Relaxed structures: CSi2N4

A uniaxial stress strained CSi2N4 along [010]. Positive strain is tensile. Indices refer to the conventional cell of the ordered crystal (P21/m). The atoms and the rest of the lattice relaxed, so that the only stress is the imposed one.

CSi2N4 (P21/m), -1% uniaxial strain along [010], relaxed in PBEsol:
{"group": "P2_1/m", "cell": {"a": 7.201, "b": 2.729, "c": 7.304, "beta": 119.33}, "sites": [["C", "2e", 0.1918, 0.75, 0.7712], ["N", "2e", 0.0591, 0.25, 0.7077], ["N", "2e", 0.2954, 0.25, 0.324], ["N", "2e", 0.3161, 0.75, 0.9968], ["N", "2e", 0.3272, 0.75, 0.678], ["Si", "2e", 0.2138, 0.75, 0.4043], ["Si", "2e", 0.3996, 0.25, 0.1561]]}

CSi2N4 (P21/m), +1% uniaxial strain along [010], relaxed in PBEsol:
{"group": "P2_1/m", "cell": {"a": 7.188, "b": 2.784, "c": 7.272, "beta": 119.27}, "sites": [["C", "2e", 0.1937, 0.75, 0.7728], ["N", "2e", 0.0602, 0.25, 0.7102], ["N", "2e", 0.2937, 0.25, 0.3241], ["N", "2e", 0.3175, 0.75, 0.9988], ["N", "2e", 0.3274, 0.75, 0.678], ["Si", "2e", 0.2126, 0.75, 0.4027], ["Si", "2e", 0.3988, 0.25, 0.1559]]}

CSi2N4 (P21/m), +2% uniaxial strain along [010], relaxed in PBEsol:
{"group": "P2_1/m", "cell": {"a": 7.181, "b": 2.812, "c": 7.255, "beta": 119.24}, "sites": [["C", "2e", 0.1947, 0.75, 0.7737], ["N", "2e", 0.0608, 0.25, 0.7117], ["N", "2e", 0.2928, 0.25, 0.3241], ["N", "2e", 0.3182, 0.75, 0.9999], ["N", "2e", 0.3274, 0.75, 0.678], ["Si", "2e", 0.212, 0.75, 0.4018], ["Si", "2e", 0.3984, 0.25, 0.1558]]}

CSi2N4 (P21/m), +2% uniaxial strain along [010], other dimensions held, relaxed in PBEsol:
{"group": "P2_1/m", "cell": {"a": 7.194, "b": 2.812, "c": 7.288, "beta": 119.3}, "sites": [["C", "2e", 0.1948, 0.75, 0.7736], ["N", "2e", 0.0607, 0.25, 0.7112], ["N", "2e", 0.2928, 0.25, 0.3243], ["N", "2e", 0.3178, 0.75, 0.9995], ["N", "2e", 0.3278, 0.75, 0.6783], ["Si", "2e", 0.2123, 0.75, 0.4025], ["Si", "2e", 0.3978, 0.25, 0.1556]]}
